Computed properties of La4IrSeS2 (P2/m)

The starting structure is a calculated one from the Alexandria database (agm004820671).

We optimised the atoms and lattice with plane-wave r2SCAN in VASP, keeping the symmetry. We then ran mTASK (VASP) on the result. For comparison we relaxed it with PBEsol (VASP) and the machine-learned potential PET-OMAD-S.

Computing times, on virtual CPUs of a shared Intel Xeon server
Method | k-points | One run
r2SCAN (VASP) | 6×10×6 | 2.9 min on 16 CPUs
PBEsol (VASP) | 6×10×6 | 2.9 min on 8 CPUs
mTASK (VASP) | 6×10×6 | 15 min on 4 CPUs
PET-OMAD-S | n/a | under 1 s on 1 CPU
One run is the wall time to compute the 8-atom cell from scratch, at fixed geometry with those k-points, plus any analysis of its bands, orbitals and charges, which differs between methods.

The formation energy's elemental references include the S8 molecule. mTASK is a more strongly nonlocal form of the meta-GGA TASK, made for the gaps of low-dimensional materials. The density of states is a broadened average over interpolated bands, and can be 20% or more from the value at the Fermi level itself.

The crystal is monoclinic (P2/m). Its primitive cell in fractional coordinates:
a, b, c = 7.389, 4.17, 7.473 Å; α, β, γ = 90°, 110.13°, 90°
S 0.5 0.5 0
S 0.5 0 0.5
Se 0 0.5 0.5
La 0.2596 0 0.7563
La 0.7404 0 0.2437
La 0.2329 0.5 0.2273
La 0.7671 0.5 0.7727
Ir 0 0 0

At 0 K, PET-OMAD-S finds no imaginary vibration in a supercell of 16 atoms.

Property | r2SCAN | PBEsol | PET-OMAD-S | mTASK
Formation energy (eV/atom) | −1.978 | −1.732 | −1.706 | n/a
Volume per atom (Å³) | 27.03 | 25.74 | 25.80 | n/a
Bulk modulus (GPa) | n/a | n/a | 82 | n/a
Density of states at E_F (states/eV per atom) | 0.71 | 0.74 | n/a | 0.56

It has no band gap in r2SCAN. r2SCAN in the program GPAW has no result, as it didn't converge within the allowed steps.